Relaxed structures: InAlN2

The amount of O in InAlN2 was varied, by putting it in place of one N atom (next to 3 Al and 1 In) in cells of 32, 16 and 8 atoms. In each cell the atoms and the lattice relaxed.

InAlN2 (Pmn21), relaxed in RPBE (ABINIT):
{"group": "Pmn2_1", "cell": {"a": 3.34, "b": 5.942, "c": 5.364}, "sites": [["Al", "2a", 0, 0.4201, 0.5023], ["In", "2a", 0, 0.0991, 0.0027], ["N", "2a", 0, 0.1141, 0.5958], ["N", "2a", 0, 0.4511, 0.1392]]}

O substituting for N (next to 3 Al and 1 In) in InAlN2 (Pmn21), 6.25% O, relaxed in r2SCAN (VASP):
32
Lattice="0 5.9172 5.3024 0 -5.8893 5.2714 6.5876 0.014 5.2869" pbc="T T T"
In 1.647 -0.582 2.662
Al 0 2.51 2.711
N 0 0.699 3.098
In 0 -5.385 5.27
Al 1.695 -2.435 5.286
In 0 0.607 5.28
In 3.308 0.602 5.3
Al 1.648 3.423 5.313
N 1.643 -0.652 5.772
N 4.923 -0.686 5.8
N 3.285 -3.233 6.021
N 0 2.666 6.028
N 3.303 2.67 6.036
O 0 -3.109 6.07
Al 3.295 -3.412 7.942
In 1.654 -0.559 7.93
In 4.94 -0.568 7.949
Al 0 2.489 7.953
Al 3.292 2.491 7.957
N 3.292 -5.213 8.416
N 0 0.685 8.431
N 3.296 0.691 8.432
N 1.647 -2.633 8.651
N 4.952 -2.647 8.679
N 1.635 3.256 8.695
N 4.941 3.27 8.667
Al 4.892 -2.421 10.573
In 3.28 0.616 10.587
Al 4.939 3.437 10.6
N 1.664 -0.672 11.087
N 4.944 -0.638 11.059
In 4.933 -0.545 13.217

O substituting for N (next to 3 Al and 1 In) in InAlN2 (Pmn21), 6.25% O, relaxed in PBEsol (Quantum ESPRESSO):
32
Lattice="0 5.8967 5.3118 0 -5.8714 5.2835 6.5925 0.0127 5.2976" pbc="T T T"
In 1.649 -0.58 2.664
Al 0 2.503 2.714
N 0 0.686 3.112
In 0 -5.366 5.279
Al 1.695 -2.434 5.296
In 0 0.604 5.286
In 3.305 0.597 5.307
Al 1.65 3.41 5.32
N 4.927 -0.673 5.818
N 1.641 -0.645 5.794
N 3.289 -3.226 6.032
N 0 2.655 6.037
N 3.303 2.658 6.046
O 0 -3.113 6.078
In 1.654 -0.557 7.945
Al 3.299 -3.399 7.957
In 4.943 -0.568 7.961
Al 0 2.484 7.965
Al 3.293 2.485 7.971
N 3.294 -5.205 8.442
N 0 0.677 8.457
N 3.298 0.679 8.456
N 1.649 -2.624 8.668
N 4.956 -2.639 8.694
N 1.637 3.245 8.708
N 4.943 3.26 8.682
Al 4.897 -2.421 10.593
In 3.287 0.609 10.605
Al 4.943 3.423 10.618
N 1.665 -0.66 11.115
N 4.951 -0.633 11.091
In 4.938 -0.544 13.243

O substituting for N (next to 3 Al and 1 In) in InAlN2 (Pmn21), 12.5% O, relaxed in r2SCAN (VASP):
16
Lattice="-3.2827 -0.0467 -5.2852 3.2827 -0.0467 -5.2852 3.2827 -5.9563 -0.0518" pbc="T T T"
Al 3.283 -3.508 -7.881
In 1.623 -0.666 -7.94
N 3.283 -5.325 -7.5
N 1.625 -2.757 -7.196
In 0 -5.469 -5.374
In 3.283 -5.41 -5.316
Al -1.666 -2.54 -5.288
Al 1.666 -2.54 -5.288
N -1.628 -0.758 -4.805
N 1.628 -0.758 -4.805
N 3.283 -3.322 -4.571
O 0 -3.134 -4.467
Al 3.283 -3.508 -2.652
In 1.66 -0.619 -2.655
N 3.283 -5.329 -2.255
N 1.658 -2.71 -1.911

O substituting for N (next to 3 Al and 1 In) in InAlN2 (Pmn21), 12.5% O, relaxed in PBEsol (Quantum ESPRESSO):
16
Lattice="-3.2885 -0.0411 -5.3005 3.2885 -0.0411 -5.3005 3.2885 -5.9271 -0.0459" pbc="T T T"
In 1.629 -0.652 -7.965
Al 3.289 -3.481 -7.904
N 3.289 -5.302 -7.511
N 1.628 -2.733 -7.218
In 0 -5.434 -5.381
In 3.289 -5.38 -5.336
Al -1.67 -2.527 -5.305
Al 1.67 -2.527 -5.305
N -1.631 -0.738 -4.81
N 1.631 -0.738 -4.81
N 3.289 -3.305 -4.582
O 0 -3.13 -4.486
Al 3.289 -3.482 -2.658
In 1.659 -0.61 -2.665
N 3.289 -5.305 -2.236
N 1.66 -2.691 -1.917

O substituting for N (next to 3 Al and 1 In) in InAlN2 (Pmn21), 25% O, relaxed in r2SCAN (VASP):
8
Lattice="-3.2436 0 0 0 -0.1311 -5.2372 0 -6.1296 -0.1457" pbc="T T T"
Al -1.622 -2.705 -5.246
N -1.622 -0.928 -4.823
O 0 -3.224 -4.415
In -1.622 -0.699 -2.676
Al 0 -3.643 -2.603
N 0 -5.496 -2.408
N -1.622 -2.831 -1.903
In 0 -5.585 -0.181

O substituting for N (next to 3 Al and 1 In) in InAlN2 (Pmn21), 25% O, relaxed in PBEsol (Quantum ESPRESSO):
8
Lattice="-3.2547 0 0 0 -0.1222 -5.2595 0 -6.0806 -0.1371" pbc="T T T"
Al -1.627 -2.686 -5.271
N -1.627 -0.9 -4.832
O 0 -3.205 -4.435
In -1.627 -0.685 -2.69
Al 0 -3.604 -2.612
N 0 -5.458 -2.39
N -1.627 -2.799 -1.913
In 0 -5.538 -0.178

O substituting for N (next to 3 Al and 1 In) in InAlN2 (Pmn21), 25% O, relaxed in RPBE (ABINIT):
8
Lattice="-3.3015 0 0 0 -0.1269 -5.3387 0 -6.2019 -0.1418" pbc="T T T"
Al -1.651 -2.734 -5.349
N -1.651 -0.939 -4.91
O 0 -3.268 -4.497
In -1.651 -0.688 -2.737
Al 0 -3.674 -2.649
N 0 -5.548 -2.438
N -1.651 -2.868 -1.929
In 0 -5.662 -0.189
